Relaxed structures: Y4AsPSe2

One point defect at a time was put into Y4AsPSe2: P vacancy; Se-on-As antisite; Y vacancy (next to 1 As, 2 P and 3 Se). The perfect cell has 32 atoms. Its lattice was held, and the atoms relaxed.

A neutral P vacancy in Y4AsPSe2 (P2/m), 32-atom cell, relaxed in r2SCAN:
{"group": "C2/m", "cell": {"a": 14.064, "b": 16.23, "c": 8.186, "beta": 124.98}, "sites": [["As", "8j", 0.2489, 0.3755, 0.0002], ["P", "2a", 0, 0, 0], ["P", "4g", 0, 0.251, 0], ["Se", "2c", 0, 0, 0.5], ["Se", "2d", 0, 0.5, 0.5], ["Se", "4h", 0, 0.2501, 0.5], ["Se", "8j", 0.2495, 0.3754, 0.4996], ["Y", "4i", 0.2424, 0, 0.2335], ["Y", "4i", 0.2499, 0, 0.7569], ["Y", "8j", 0.0033, 0.3715, 0.7616], ["Y", "8j", 0.0038, 0.1255, 0.7699], ["Y", "8j", 0.2405, 0.2496, 0.2326]]}

A neutral P vacancy in Y4AsPSe2 (P2/m), 32-atom cell, relaxed in PBEsol:
{"group": "C2/m", "cell": {"a": 13.899, "b": 16.038, "c": 8.077, "beta": 125.05}, "sites": [["As", "8j", 0.249, 0.3755, 0.0003], ["P", "2a", 0, 0, 0], ["P", "4g", 0, 0.251, 0], ["Se", "2c", 0, 0, 0.5], ["Se", "2d", 0, 0.5, 0.5], ["Se", "4h", 0, 0.2501, 0.5], ["Se", "8j", 0.2494, 0.3754, 0.4994], ["Y", "4i", 0.2431, 0, 0.2357], ["Y", "4i", 0.2486, 0, 0.7543], ["Y", "8j", 0.0028, 0.3714, 0.7595], ["Y", "8j", 0.0029, 0.1255, 0.7676], ["Y", "8j", 0.2413, 0.2496, 0.235]]}

A neutral Se-on-As antisite in Y4AsPSe2 (P2/m), 32-atom cell, relaxed in r2SCAN:
{"group": "C2/m", "cell": {"a": 14.064, "b": 16.23, "c": 8.186, "beta": 124.98}, "sites": [["As", "2b", 0, 0.5, 0], ["As", "4g", 0, 0.2495, 0], ["P", "8j", 0.2498, 0.1249, 0], ["Se", "2a", 0, 0, 0], ["Se", "2c", 0, 0, 0.5], ["Se", "2d", 0, 0.5, 0.5], ["Se", "4h", 0, 0.2508, 0.5], ["Se", "8j", 0.2489, 0.1245, 0.4981], ["Y", "4i", 0.2461, 0.5, 0.23], ["Y", "4i", 0.2499, 0.5, 0.7679], ["Y", "8j", 0.0084, 0.375, 0.7671], ["Y", "8j", 0.0094, 0.1272, 0.7639], ["Y", "8j", 0.2459, 0.2502, 0.2298]]}

A neutral Se-on-As antisite in Y4AsPSe2 (P2/m), 32-atom cell, relaxed in PBEsol:
{"group": "C2/m", "cell": {"a": 13.899, "b": 16.038, "c": 8.077, "beta": 125.05}, "sites": [["As", "2b", 0, 0.5, 0], ["As", "4g", 0, 0.2495, 0], ["P", "8j", 0.2499, 0.1249, 0.0001], ["Se", "2a", 0, 0, 0], ["Se", "2c", 0, 0, 0.5], ["Se", "2d", 0, 0.5, 0.5], ["Se", "4h", 0, 0.2507, 0.5], ["Se", "8j", 0.2491, 0.1246, 0.4984], ["Y", "4i", 0.2468, 0.5, 0.232], ["Y", "4i", 0.2499, 0.5, 0.7662], ["Y", "8j", 0.0076, 0.375, 0.7647], ["Y", "8j", 0.0085, 0.1268, 0.7621], ["Y", "8j", 0.2466, 0.2502, 0.232]]}

A neutral Y vacancy (next to 1 As, 2 P and 3 Se) in Y4AsPSe2 (P2/m), 32-atom cell, relaxed in r2SCAN:
31
Lattice="-4.6891 0 -6.7104 7.0321 8.1149 0.0042 7.0321 -8.1149 0.0042" pbc="T T T"
P 5.883 -2.069 -6.666
P 5.883 2.069 -6.666
Y 3.562 -2 -5.169
Y 3.562 2 -5.169
Y 3.526 -6.105 -5.096
Y -0.014 -4.04 -5.124
Y -0.038 0 -5.142
Y 6.996 0 -5.145
Y -0.014 4.04 -5.124
Y 3.526 6.105 -5.096
Se 8.185 -2.056 -3.374
Se -2.342 0 -3.367
Se 4.683 0 -3.357
Se 8.185 2.056 -3.374
Se 4.679 -4.05 -3.349
Se 1.18 -2.026 -3.341
Se 1.18 2.026 -3.341
Se 4.679 4.05 -3.349
Y 5.782 -6.104 -1.574
Y 9.41 -4.001 -1.552
Y 5.865 -2.002 -1.58
Y 2.366 0 -1.562
Y 5.865 2.002 -1.58
Y 9.41 4.001 -1.552
Y 5.782 6.104 -1.574
As 7.036 -4.063 -0.004
P 3.509 -2.03 -0.007
As 7.046 0 -0.011
As 14.054 0 0.003
P 3.509 2.03 -0.007
As 7.036 4.063 -0.004

A neutral Y vacancy (next to 1 As, 2 P and 3 Se) in Y4AsPSe2 (P2/m), 32-atom cell, relaxed in PBEsol:
31
Lattice="-4.6342 0 -6.6151 6.9497 8.0191 0.0041 6.9497 -8.0191 0.0041" pbc="T T T"
P 5.803 -2.026 -6.588
P 5.803 2.026 -6.588
Y 3.516 -1.981 -5.079
Y -0.031 0 -5.06
Y 6.912 0 -5.062
Y 3.516 1.981 -5.079
Y 3.489 -6.031 -5.015
Y -0.018 -4.004 -5.043
Y -0.018 4.004 -5.043
Y 3.489 6.031 -5.015
Se 4.626 -4 -3.303
Se 1.163 -2.005 -3.296
Se 8.1 -2.009 -3.312
Se 4.627 0 -3.308
Se 11.567 0 -3.3
Se 1.163 2.005 -3.296
Se 8.1 2.009 -3.312
Se 4.626 4 -3.303
Y 5.718 -6.031 -1.566
Y 5.79 -1.982 -1.568
Y 5.79 1.982 -1.568
Y 5.718 6.031 -1.566
Y 9.299 -3.962 -1.541
Y 2.342 0 -1.549
Y 9.299 3.962 -1.541
As 6.951 -4.017 -0.002
P 3.47 -2.007 -0.003
As 6.989 0 -0.031
As 13.891 0 0.002
P 3.47 2.007 -0.003
As 6.951 4.017 -0.002
